Relaxed structures: Zr8Cu

Films of Zr8Cu with (100) faces were cut to different thicknesses. Each has the bulk's composition, and bare surfaces. Indices refer to the conventional cell of the ordered crystal (I4/mmm). On the cubic axes of the simpler crystal in which Cu and Zr aren't told apart, (100) is of the type {110}. The in-plane lattice was held at the bulk's, and all atoms relaxed.

The (100) surface of Zr8Cu (I4/mmm), 4.7 Å film, relaxed in r2SCAN:
9
Lattice="4.3361 0 0 0 9.5346 0 0 0 16.2107" pbc="T T F"
Zr 0 0 6.575
Zr 0 3.402 6.672
Zr 0 6.132 6.672
Zr 2.168 1.569 8.105
Cu 2.168 4.767 8.105
Zr 2.168 7.965 8.105
Zr 0 3.402 9.539
Zr 0 6.132 9.539
Zr 0 0 9.635

The (100) surface of Zr8Cu (I4/mmm), 4.7 Å film, relaxed in PBEsol:
9
Lattice="4.2095 0 0 0 9.464 0 0 0 16.2107" pbc="T T F"
Zr 0 0 6.584
Zr 0 3.364 6.685
Zr 0 6.1 6.685
Zr 2.105 1.557 8.105
Cu 2.105 4.732 8.105
Zr 2.105 7.907 8.105
Zr 0 3.364 9.526
Zr 0 6.1 9.526
Zr 0 0 9.627

The (100) surface of Zr8Cu (I4/mmm), 9.5 Å film, relaxed in r2SCAN:
18
Lattice="4.3361 0 0 0 9.5346 0 0 0 20.9426" pbc="T T F"
Zr 0 3.44 6.639
Zr 0 6.094 6.639
Zr 0 0 6.672
Cu 2.168 4.767 7.982
Zr 2.168 1.615 8.136
Zr 2.168 7.92 8.136
Zr 0 3.161 9.618
Zr 0 6.373 9.618
Zr 0 0 9.774
Zr 2.168 4.767 11.169
Zr 2.168 1.606 11.325
Zr 2.168 7.928 11.325
Zr 0 3.153 12.807
Zr 0 6.382 12.807
Cu 0 0 12.961
Zr 2.168 1.327 14.303
Zr 2.168 4.767 14.27
Zr 2.168 8.207 14.303

The (100) surface of Zr8Cu (I4/mmm), 9.5 Å film, relaxed in PBEsol:
18
Lattice="4.2095 0 0 0 9.464 0 0 0 20.9426" pbc="T T F"
Zr 0 0 6.687
Zr 0 3.382 6.675
Zr 0 6.082 6.675
Cu 2.105 4.732 8.001
Zr 2.105 1.609 8.135
Zr 2.105 7.855 8.135
Zr 0 3.16 9.627
Zr 0 6.304 9.627
Zr 0 0 9.769
Zr 2.105 4.732 11.174
Zr 2.105 1.572 11.316
Zr 2.105 7.892 11.316
Zr 0 3.123 12.807
Zr 0 6.341 12.807
Cu 0 0 12.942
Zr 2.105 1.35 14.268
Zr 2.105 4.732 14.255
Zr 2.105 8.114 14.268

The (100) surface of Zr8Cu (I4/mmm), 14.2 Å film, relaxed in r2SCAN:
27
Lattice="4.3361 0 0 0 9.5346 0 0 0 25.6745" pbc="T T F"
Zr 0 0 6.65
Zr 0 3.447 6.63
Zr 0 6.088 6.63
Cu 2.168 4.767 7.965
Zr 2.168 1.609 8.128
Zr 2.168 7.926 8.128
Zr 0 3.183 9.607
Zr 0 6.352 9.607
Zr 0 0 9.784
Zr 2.168 1.586 11.276
Zr 2.168 4.767 11.256
Zr 2.168 7.949 11.276
Cu 0 0 12.837
Zr 0 3.141 12.837
Zr 0 6.393 12.837
Zr 2.168 1.586 14.399
Zr 2.168 4.767 14.418
Zr 2.168 7.949 14.399
Zr 0 0 15.891
Zr 0 3.183 16.067
Zr 0 6.352 16.067
Zr 2.168 1.609 17.547
Zr 2.168 7.926 17.547
Cu 2.168 4.767 17.71
Zr 0 0 19.025
Zr 0 3.447 19.045
Zr 0 6.088 19.045

The (100) surface of Zr8Cu (I4/mmm), 14.2 Å film, relaxed in PBEsol:
27
Lattice="4.2095 0 0 0 9.464 0 0 0 25.6745" pbc="T T F"
Zr 0 0 6.669
Zr 0 3.386 6.682
Zr 0 6.078 6.682
Cu 2.105 4.732 8.002
Zr 2.105 1.599 8.136
Zr 2.105 7.865 8.136
Zr 0 3.171 9.638
Zr 0 6.293 9.638
Zr 0 0 9.779
Zr 2.105 1.558 11.297
Zr 2.105 4.732 11.259
Zr 2.105 7.906 11.297
Cu 0 0 12.837
Zr 0 3.116 12.837
Zr 0 6.348 12.837
Zr 2.105 1.558 14.377
Zr 2.105 4.732 14.416
Zr 2.105 7.906 14.377
Zr 0 0 15.896
Zr 0 3.171 16.036
Zr 0 6.293 16.036
Zr 2.105 1.599 17.538
Zr 2.105 7.865 17.538
Cu 2.105 4.732 17.673
Zr 0 0 19.005
Zr 0 3.386 18.992
Zr 0 6.078 18.992

The (100) surface of Zr8Cu (I4/mmm), 18.9 Å film, relaxed in r2SCAN:
36
Lattice="4.3361 0 0 0 9.5346 0 0 0 30.4065" pbc="T T F"
Zr 0 0 6.642
Zr 0 3.442 6.612
Zr 0 6.093 6.612
Cu 2.168 4.767 7.939
Zr 2.168 1.599 8.11
Zr 2.168 7.935 8.11
Zr 0 3.179 9.585
Zr 0 6.355 9.585
Zr 0 0 9.794
Zr 2.168 4.767 11.221
Zr 2.168 1.588 11.265
Zr 2.168 7.947 11.265
Zr 0 3.147 12.802
Zr 0 6.387 12.802
Cu 0 0 12.86
Zr 2.168 1.557 14.385
Zr 2.168 4.767 14.409
Zr 2.168 7.977 14.385
Zr 0 0 15.997
Zr 0 3.21 16.022
Zr 0 6.324 16.022
Cu 2.168 4.767 17.546
Zr 2.168 1.62 17.604
Zr 2.168 7.914 17.604
Zr 0 3.18 19.142
Zr 0 6.355 19.142
Zr 0 0 19.186
Zr 2.168 4.767 20.613
Zr 2.168 1.588 20.821
Zr 2.168 7.947 20.821
Zr 0 3.168 22.296
Zr 0 6.367 22.296
Cu 0 0 22.468
Zr 2.168 1.326 23.795
Zr 2.168 4.767 23.764
Zr 2.168 8.209 23.795

The (100) surface of Zr8Cu (I4/mmm), 18.9 Å film, relaxed in PBEsol:
36
Lattice="4.2095 0 0 0 9.464 0 0 0 30.4065" pbc="T T F"
Zr 0 0 6.688
Zr 0 3.386 6.679
Zr 0 6.078 6.679
Cu 2.105 4.732 7.992
Zr 2.105 1.596 8.141
Zr 2.105 7.868 8.141
Zr 0 3.169 9.631
Zr 0 6.295 9.631
Zr 0 0 9.801
Zr 2.105 4.732 11.232
Zr 2.105 1.561 11.3
Zr 2.105 7.903 11.3
Zr 0 3.122 12.815
Zr 0 6.342 12.815
Cu 0 0 12.878
Zr 2.105 1.538 14.384
Zr 2.105 4.732 14.409
Zr 2.105 7.926 14.384
Zr 0 0 15.998
Zr 0 3.194 16.022
Zr 0 6.27 16.022
Cu 2.105 4.732 17.528
Zr 2.105 1.61 17.592
Zr 2.105 7.854 17.592
Zr 0 3.171 19.106
Zr 0 6.293 19.106
Zr 0 0 19.174
Zr 2.105 4.732 20.605
Zr 2.105 1.563 20.776
Zr 2.105 7.901 20.776
Zr 0 3.136 22.266
Zr 0 6.328 22.266
Cu 0 0 22.415
Zr 2.105 1.346 23.728
Zr 2.105 4.732 23.719
Zr 2.105 8.118 23.728
